Relaxed structures: Hf4S4Se3Te

In Hf4S4Se3Te, every Hf atom was replaced by Ti, Zr or Sn. Each began in the structure of Hf4S4Se3Te, and the atoms and the lattice relaxed within its symmetry.

Hf4S4Se3Te (P3m1), relaxed in rev-vdW-DF2 (Quantum ESPRESSO):
{"group": "P3m1", "cell": {"a": 3.685, "c": 24.54}, "sites": [["Hf", "1b", "1/3", "2/3", 0.2476], ["Hf", "1b", "1/3", "2/3", 0.5119], ["Hf", "1b", "1/3", "2/3", 0.7551], ["Hf", "1b", "1/3", "2/3", 0.9905], ["S", "1a", 0, 0, 0.697], ["S", "1a", 0, 0, 0.9337], ["S", "1c", "2/3", "1/3", 0.3049], ["S", "1c", "2/3", "1/3", 0.8129], ["Se", "1a", 0, 0, 0.1816], ["Se", "1c", "2/3", "1/3", 0.0567], ["Se", "1c", "2/3", "1/3", 0.5753], ["Te", "1a", 0, 0, 0.4328]]}

Hf4S4Se3Te (P3m1), relaxed in LDA (VASP):
{"group": "P3m1", "cell": {"a": 3.619, "c": 23.8}, "sites": [["Hf", "1b", "1/3", "2/3", 0.247], ["Hf", "1b", "1/3", "2/3", 0.5118], ["Hf", "1b", "1/3", "2/3", 0.7552], ["Hf", "1b", "1/3", "2/3", 0.9913], ["S", "1a", 0, 0, 0.6954], ["S", "1a", 0, 0, 0.933], ["S", "1c", "2/3", "1/3", 0.3059], ["S", "1c", "2/3", "1/3", 0.8146], ["Se", "1a", 0, 0, 0.1792], ["Se", "1c", "2/3", "1/3", 0.0593], ["Se", "1c", "2/3", "1/3", 0.5768], ["Te", "1a", 0, 0, 0.4304]]}

Ti4S4Se3Te (P3m1), relaxed in r2SCAN+D3(BJ) (VASP):
{"group": "P3m1", "cell": {"a": 3.488, "c": 23.903}, "sites": [["S", "1a", 0, 0, 0.6975], ["S", "1a", 0, 0, 0.933], ["S", "1c", "2/3", "1/3", 0.3039], ["S", "1c", "2/3", "1/3", 0.8124], ["Se", "1a", 0, 0, 0.182], ["Se", "1c", "2/3", "1/3", 0.0546], ["Se", "1c", "2/3", "1/3", 0.5759], ["Te", "1a", 0, 0, 0.4351], ["Ti", "1b", "1/3", "2/3", 0.2478], ["Ti", "1b", "1/3", "2/3", 0.5142], ["Ti", "1b", "1/3", "2/3", 0.7552], ["Ti", "1b", "1/3", "2/3", 0.9884]]}

Ti4S4Se3Te (P3m1), relaxed in rev-vdW-DF2 (Quantum ESPRESSO):
{"group": "P3m1", "cell": {"a": 3.475, "c": 23.98}, "sites": [["S", "1a", 0, 0, 0.6966], ["S", "1a", 0, 0, 0.9315], ["S", "1c", "2/3", "1/3", 0.3053], ["S", "1c", "2/3", "1/3", 0.8128], ["Se", "1a", 0, 0, 0.1818], ["Se", "1c", "2/3", "1/3", 0.0546], ["Se", "1c", "2/3", "1/3", 0.577], ["Te", "1a", 0, 0, 0.4347], ["Ti", "1b", "1/3", "2/3", 0.2489], ["Ti", "1b", "1/3", "2/3", 0.5145], ["Ti", "1b", "1/3", "2/3", 0.755], ["Ti", "1b", "1/3", "2/3", 0.9873]]}

Ti4S4Se3Te (P3m1), relaxed in LDA (SIESTA):
{"group": "P3m1", "cell": {"a": 3.415, "c": 22.812}, "sites": [["S", "1a", 0, 0, 0.6947], ["S", "1a", 0, 0, 0.9301], ["S", "1c", "2/3", "1/3", 0.307], ["S", "1c", "2/3", "1/3", 0.8166], ["Se", "1a", 0, 0, 0.1773], ["Se", "1c", "2/3", "1/3", 0.0593], ["Se", "1c", "2/3", "1/3", 0.5794], ["Te", "1a", 0, 0, 0.4301], ["Ti", "1b", "1/3", "2/3", 0.2475], ["Ti", "1b", "1/3", "2/3", 0.5132], ["Ti", "1b", "1/3", "2/3", 0.7558], ["Ti", "1b", "1/3", "2/3", 0.9889]]}

Zr4S4Se3Te (P3m1), relaxed in rev-vdW-DF2 (Quantum ESPRESSO):
{"group": "P3m1", "cell": {"a": 3.719, "c": 24.415}, "sites": [["S", "1a", 0, 0, 0.6964], ["S", "1a", 0, 0, 0.9335], ["S", "1c", "2/3", "1/3", 0.3053], ["S", "1c", "2/3", "1/3", 0.8138], ["Se", "1a", 0, 0, 0.1804], ["Se", "1c", "2/3", "1/3", 0.058], ["Se", "1c", "2/3", "1/3", 0.576], ["Te", "1a", 0, 0, 0.4313], ["Zr", "1b", "1/3", "2/3", 0.2474], ["Zr", "1b", "1/3", "2/3", 0.5118], ["Zr", "1b", "1/3", "2/3", 0.7553], ["Zr", "1b", "1/3", "2/3", 0.9908]]}

Zr4S4Se3Te (P3m1), relaxed in LDA (SIESTA):
{"group": "P3m1", "cell": {"a": 3.651, "c": 23.454}, "sites": [["S", "1a", 0, 0, 0.6945], ["S", "1a", 0, 0, 0.9314], ["S", "1c", "2/3", "1/3", 0.3072], ["S", "1c", "2/3", "1/3", 0.8165], ["Se", "1a", 0, 0, 0.1773], ["Se", "1c", "2/3", "1/3", 0.0608], ["Se", "1c", "2/3", "1/3", 0.5788], ["Te", "1a", 0, 0, 0.4282], ["Zr", "1b", "1/3", "2/3", 0.2469], ["Zr", "1b", "1/3", "2/3", 0.5118], ["Zr", "1b", "1/3", "2/3", 0.7557], ["Zr", "1b", "1/3", "2/3", 0.991]]}

Sn4S4Se3Te (P3m1), relaxed in r2SCAN+D3(BJ) (VASP):
{"group": "P3m1", "cell": {"a": 3.768, "c": 24.722}, "sites": [["S", "1a", 0, 0, 0.6983], ["S", "1a", 0, 0, 0.9326], ["S", "1c", "2/3", "1/3", 0.3043], ["S", "1c", "2/3", "1/3", 0.8137], ["Se", "1a", 0, 0, 0.1818], ["Se", "1c", "2/3", "1/3", 0.0548], ["Se", "1c", "2/3", "1/3", 0.5759], ["Sn", "1b", "1/3", "2/3", 0.2459], ["Sn", "1b", "1/3", "2/3", 0.5116], ["Sn", "1b", "1/3", "2/3", 0.7562], ["Sn", "1b", "1/3", "2/3", 0.9906], ["Te", "1a", 0, 0, 0.4342]]}

Sn4S4Se3Te (P3m1), relaxed in rev-vdW-DF2 (Quantum ESPRESSO):
{"group": "P3m1", "cell": {"a": 3.798, "c": 24.346}, "sites": [["S", "1a", 0, 0, 0.6967], ["S", "1a", 0, 0, 0.9298], ["S", "1c", "2/3", "1/3", 0.3067], ["S", "1c", "2/3", "1/3", 0.8159], ["Se", "1a", 0, 0, 0.1799], ["Se", "1c", "2/3", "1/3", 0.0559], ["Se", "1c", "2/3", "1/3", 0.5787], ["Sn", "1b", "1/3", "2/3", 0.246], ["Sn", "1b", "1/3", "2/3", 0.5124], ["Sn", "1b", "1/3", "2/3", 0.7565], ["Sn", "1b", "1/3", "2/3", 0.9897], ["Te", "1a", 0, 0, 0.4319]]}

Sn4S4Se3Te (P3m1), relaxed in LDA (VASP):
{"group": "P3m1", "cell": {"a": 3.736, "c": 23.545}, "sites": [["S", "1a", 0, 0, 0.6952], ["S", "1a", 0, 0, 0.9285], ["S", "1c", "2/3", "1/3", 0.3078], ["S", "1c", "2/3", "1/3", 0.8172], ["Se", "1a", 0, 0, 0.178], ["Se", "1c", "2/3", "1/3", 0.0576], ["Se", "1c", "2/3", "1/3", 0.5808], ["Sn", "1b", "1/3", "2/3", 0.2456], ["Sn", "1b", "1/3", "2/3", 0.5129], ["Sn", "1b", "1/3", "2/3", 0.7565], ["Sn", "1b", "1/3", "2/3", 0.9898], ["Te", "1a", 0, 0, 0.4301]]}

Ti4S4Se3Te (P3m1), held on the lattice of Hf4S4Se3Te, relaxed in r2SCAN+D3(BJ) (VASP):
{"group": "P3m1", "cell": {"a": 3.702, "c": 24.503}, "sites": [["S", "1a", 0, 0, 0.7017], ["S", "1a", 0, 0, 0.9383], ["S", "1c", "2/3", "1/3", 0.2987], ["S", "1c", "2/3", "1/3", 0.8068], ["Se", "1a", 0, 0, 0.1865], ["Se", "1c", "2/3", "1/3", 0.0502], ["Se", "1c", "2/3", "1/3", 0.5709], ["Te", "1a", 0, 0, 0.4408], ["Ti", "1b", "1/3", "2/3", 0.2481], ["Ti", "1b", "1/3", "2/3", 0.515], ["Ti", "1b", "1/3", "2/3", 0.7546], ["Ti", "1b", "1/3", "2/3", 0.9884]]}

Ti4S4Se3Te (P3m1), held on the lattice of Hf4S4Se3Te, relaxed in rev-vdW-DF2 (Quantum ESPRESSO):
{"group": "P3m1", "cell": {"a": 3.685, "c": 24.542}, "sites": [["S", "1a", 0, 0, 0.7007], ["S", "1a", 0, 0, 0.9376], ["S", "1c", "2/3", "1/3", 0.3001], ["S", "1c", "2/3", "1/3", 0.8072], ["Se", "1a", 0, 0, 0.1864], ["Se", "1c", "2/3", "1/3", 0.051], ["Se", "1c", "2/3", "1/3", 0.5714], ["Te", "1a", 0, 0, 0.4395], ["Ti", "1b", "1/3", "2/3", 0.2492], ["Ti", "1b", "1/3", "2/3", 0.5147], ["Ti", "1b", "1/3", "2/3", 0.7543], ["Ti", "1b", "1/3", "2/3", 0.988]]}

Ti4S4Se3Te (P3m1), held on the lattice of Hf4S4Se3Te, relaxed in LDA (SIESTA):
{"group": "P3m1", "cell": {"a": 3.613, "c": 23.451}, "sites": [["S", "1a", 0, 0, 0.6983], ["S", "1a", 0, 0, 0.9389], ["S", "1c", "2/3", "1/3", 0.3009], ["S", "1c", "2/3", "1/3", 0.8101], ["Se", "1a", 0, 0, 0.1815], ["Se", "1c", "2/3", "1/3", 0.0579], ["Se", "1c", "2/3", "1/3", 0.5725], ["Te", "1a", 0, 0, 0.434], ["Ti", "1b", "1/3", "2/3", 0.2472], ["Ti", "1b", "1/3", "2/3", 0.5125], ["Ti", "1b", "1/3", "2/3", 0.7545], ["Ti", "1b", "1/3", "2/3", 0.9918]]}
